Relaxed structures: SiGe

Shear strain was applied to SiGe between [110] and [001]. The strain is the decrease of the right angle between them, in hundredths of a radian. Only the atoms relaxed in the strained cells.

SiGe (F-43m), +1.8% shear strain between [110] and [001], relaxed in r2SCAN:
{"group": "Cm", "cell": {"a": 6.734, "b": 3.921, "c": 3.921, "beta": 124.58}, "sites": [["Ge", "2a", 0.25, 0, 0.7485], ["Si", "2a", 0.5, 0.5, 0.0015]]}

SiGe (F-43m), +3.6% shear strain between [110] and [001], relaxed in r2SCAN:
{"group": "Cm", "cell": {"a": 6.676, "b": 3.921, "c": 3.922, "beta": 123.88}, "sites": [["Ge", "2a", 0.2501, 0, 0.747], ["Si", "2a", 0.4999, 0.5, 0.003]]}

SiGe (F-43m), +5.4% shear strain between [110] and [001], relaxed in r2SCAN:
{"group": "Cm", "cell": {"a": 6.619, "b": 3.921, "c": 3.922, "beta": 123.19}, "sites": [["Ge", "2a", 0.2503, 0, 0.7456], ["Si", "2a", 0.4997, 0.5, 0.0044]]}
